Relaxed structures: TaGa2Al

In TaGa2Al, every Ta atom was replaced by Ti, Mo or Hf. Each began in the structure of TaGa2Al, and the atoms and the lattice relaxed within its symmetry.

TaGa2Al (I4/mmm), relaxed in WC (GPAW):
{"group": "I4/mmm", "cell": {"a": 3.816, "c": 8.551}, "sites": [["Al", "2b", 0, 0, 0.5], ["Ga", "4d", 0, 0.5, 0.25], ["Ta", "2a", 0, 0, 0]]}

TaGa2Al (I4/mmm), relaxed in TM (VASP):
{"group": "I4/mmm", "cell": {"a": 3.794, "c": 8.498}, "sites": [["Al", "2b", 0, 0, 0.5], ["Ga", "4d", 0, 0.5, 0.25], ["Ta", "2a", 0, 0, 0]]}

TaGa2Al (I4/mmm), relaxed in HSE06 (our DFT code):
{"group": "I4/mmm", "cell": {"a": 3.813, "c": 8.558}, "sites": [["Al", "2b", 0, 0, 0.5], ["Ga", "4d", 0, 0.5, 0.25], ["Ta", "2a", 0, 0, 0]]}

TaGa2Al (I4/mmm), relaxed in LDA (SIESTA):
{"group": "I4/mmm", "cell": {"a": 3.765, "c": 8.44}, "sites": [["Al", "2b", 0, 0, 0.5], ["Ga", "4d", 0, 0.5, 0.25], ["Ta", "2a", 0, 0, 0]]}

TiGa2Al (I4/mmm), relaxed in PBEsol (our DFT code):
{"group": "I4/mmm", "cell": {"a": 3.78, "c": 8.484}, "sites": [["Al", "2b", 0, 0, 0.5], ["Ga", "4d", 0, 0.5, 0.25], ["Ti", "2a", 0, 0, 0]]}

TiGa2Al (I4/mmm), relaxed in WC (GPAW):
{"group": "I4/mmm", "cell": {"a": 3.795, "c": 8.53}, "sites": [["Al", "2b", 0, 0, 0.5], ["Ga", "4d", 0, 0.5, 0.25], ["Ti", "2a", 0, 0, 0]]}

TiGa2Al (I4/mmm), relaxed in TM (VASP):
{"group": "I4/mmm", "cell": {"a": 3.775, "c": 8.476}, "sites": [["Al", "2b", 0, 0, 0.5], ["Ga", "4d", 0, 0.5, 0.25], ["Ti", "2a", 0, 0, 0]]}

TiGa2Al (I4/mmm), relaxed in r2SCAN+SOC (our DFT code):
{"group": "I4/mmm", "cell": {"a": 3.793, "c": 8.52}, "sites": [["Al", "2b", 0, 0, 0.5], ["Ga", "4d", 0, 0.5, 0.25], ["Ti", "2a", 0, 0, 0]]}

TiGa2Al (I4/mmm), relaxed in HSE06 (our DFT code):
{"group": "I4/mmm", "cell": {"a": 3.791, "c": 8.578}, "sites": [["Al", "2b", 0, 0, 0.5], ["Ga", "4d", 0, 0.5, 0.25], ["Ti", "2a", 0, 0, 0]]}

TiGa2Al (I4/mmm), relaxed in LDA (SIESTA):
{"group": "I4/mmm", "cell": {"a": 3.746, "c": 8.394}, "sites": [["Al", "2b", 0, 0, 0.5], ["Ga", "4d", 0, 0.5, 0.25], ["Ti", "2a", 0, 0, 0]]}

MoGa2Al (I4/mmm), unstable to distortion according to a learned potential, relaxed in PBEsol (our DFT code):
{"group": "I4/mmm", "cell": {"a": 3.738, "c": 8.398}, "sites": [["Al", "2b", 0, 0, 0.5], ["Ga", "4d", 0, 0.5, 0.25], ["Mo", "2a", 0, 0, 0]]}

MoGa2Al (I4/mmm), unstable to distortion according to a learned potential, relaxed in WC (GPAW):
{"group": "I4/mmm", "cell": {"a": 3.756, "c": 8.432}, "sites": [["Al", "2b", 0, 0, 0.5], ["Ga", "4d", 0, 0.5, 0.25], ["Mo", "2a", 0, 0, 0]]}

MoGa2Al (I4/mmm), unstable to distortion according to a learned potential, relaxed in TM (VASP):
{"group": "I4/mmm", "cell": {"a": 3.734, "c": 8.375}, "sites": [["Al", "2b", 0, 0, 0.5], ["Ga", "4d", 0, 0.5, 0.25], ["Mo", "2a", 0, 0, 0]]}

MoGa2Al (I4/mmm), unstable to distortion according to a learned potential, relaxed in r2SCAN+SOC (our DFT code):
{"group": "I4/mmm", "cell": {"a": 3.74, "c": 8.451}, "sites": [["Al", "2b", 0, 0, 0.5], ["Ga", "4d", 0, 0.5, 0.25], ["Mo", "2a", 0, 0, 0]]}

MoGa2Al (I4/mmm), unstable to distortion according to a learned potential, relaxed in HSE06 (our DFT code):
{"group": "I4/mmm", "cell": {"a": 3.734, "c": 8.472}, "sites": [["Al", "2b", 0, 0, 0.5], ["Ga", "4d", 0, 0.5, 0.25], ["Mo", "2a", 0, 0, 0]]}

MoGa2Al (I4/mmm), unstable to distortion according to a learned potential, relaxed in LDA (SIESTA):
{"group": "I4/mmm", "cell": {"a": 3.714, "c": 8.352}, "sites": [["Al", "2b", 0, 0, 0.5], ["Ga", "4d", 0, 0.5, 0.25], ["Mo", "2a", 0, 0, 0]]}

HfGa2Al (I4/mmm), relaxed in PBEsol (our DFT code):
{"group": "I4/mmm", "cell": {"a": 3.884, "c": 8.758}, "sites": [["Al", "2b", 0, 0, 0.5], ["Ga", "4d", 0, 0.5, 0.25], ["Hf", "2a", 0, 0, 0]]}

HfGa2Al (I4/mmm), relaxed in WC (GPAW):
{"group": "I4/mmm", "cell": {"a": 3.9, "c": 8.811}, "sites": [["Al", "2b", 0, 0, 0.5], ["Ga", "4d", 0, 0.5, 0.25], ["Hf", "2a", 0, 0, 0]]}

HfGa2Al (I4/mmm), relaxed in TM (VASP):
{"group": "I4/mmm", "cell": {"a": 3.875, "c": 8.735}, "sites": [["Al", "2b", 0, 0, 0.5], ["Ga", "4d", 0, 0.5, 0.25], ["Hf", "2a", 0, 0, 0]]}

HfGa2Al (I4/mmm), relaxed in r2SCAN+SOC (our DFT code):
{"group": "I4/mmm", "cell": {"a": 3.893, "c": 8.809}, "sites": [["Al", "2b", 0, 0, 0.5], ["Ga", "4d", 0, 0.5, 0.25], ["Hf", "2a", 0, 0, 0]]}

HfGa2Al (I4/mmm), relaxed in HSE06 (our DFT code):
{"group": "I4/mmm", "cell": {"a": 3.908, "c": 8.863}, "sites": [["Al", "2b", 0, 0, 0.5], ["Ga", "4d", 0, 0.5, 0.25], ["Hf", "2a", 0, 0, 0]]}

HfGa2Al (I4/mmm), relaxed in LDA (SIESTA):
{"group": "I4/mmm", "cell": {"a": 3.845, "c": 8.678}, "sites": [["Al", "2b", 0, 0, 0.5], ["Ga", "4d", 0, 0.5, 0.25], ["Hf", "2a", 0, 0, 0]]}

HfGa2Al (I4/mmm), held on the lattice of TaGa2Al, relaxed in r2SCAN (our DFT code):
{"group": "I4/mmm", "cell": {"a": 3.808, "c": 8.53}, "sites": [["Al", "2b", 0, 0, 0.5], ["Ga", "4d", 0, 0.5, 0.25], ["Hf", "2a", 0, 0, 0]]}

HfGa2Al (I4/mmm), held on the lattice of TaGa2Al, relaxed in PBEsol (our DFT code):
{"group": "I4/mmm", "cell": {"a": 3.799, "c": 8.5}, "sites": [["Al", "2b", 0, 0, 0.5], ["Ga", "4d", 0, 0.5, 0.25], ["Hf", "2a", 0, 0, 0]]}

HfGa2Al (I4/mmm), held on the lattice of TaGa2Al, relaxed in WC (GPAW):
{"group": "I4/mmm", "cell": {"a": 3.816, "c": 8.551}, "sites": [["Al", "2b", 0, 0, 0.5], ["Ga", "4d", 0, 0.5, 0.25], ["Hf", "2a", 0, 0, 0]]}

HfGa2Al (I4/mmm), held on the lattice of TaGa2Al, relaxed in TM (VASP):
{"group": "I4/mmm", "cell": {"a": 3.793, "c": 8.497}, "sites": [["Al", "2b", 0, 0, 0.5], ["Ga", "4d", 0, 0.5, 0.25], ["Hf", "2a", 0, 0, 0]]}

HfGa2Al (I4/mmm), held on the lattice of TaGa2Al, relaxed in r2SCAN+SOC (our DFT code):
{"group": "I4/mmm", "cell": {"a": 3.808, "c": 8.525}, "sites": [["Al", "2b", 0, 0, 0.5], ["Ga", "4d", 0, 0.5, 0.25], ["Hf", "2a", 0, 0, 0]]}

HfGa2Al (I4/mmm), held on the lattice of TaGa2Al, relaxed in HSE06 (our DFT code):
{"group": "I4/mmm", "cell": {"a": 3.813, "c": 8.558}, "sites": [["Al", "2b", 0, 0, 0.5], ["Ga", "4d", 0, 0.5, 0.25], ["Hf", "2a", 0, 0, 0]]}

HfGa2Al (I4/mmm), held on the lattice of TaGa2Al, relaxed in LDA (SIESTA):
{"group": "I4/mmm", "cell": {"a": 3.765, "c": 8.441}, "sites": [["Al", "2b", 0, 0, 0.5], ["Ga", "4d", 0, 0.5, 0.25], ["Hf", "2a", 0, 0, 0]]}
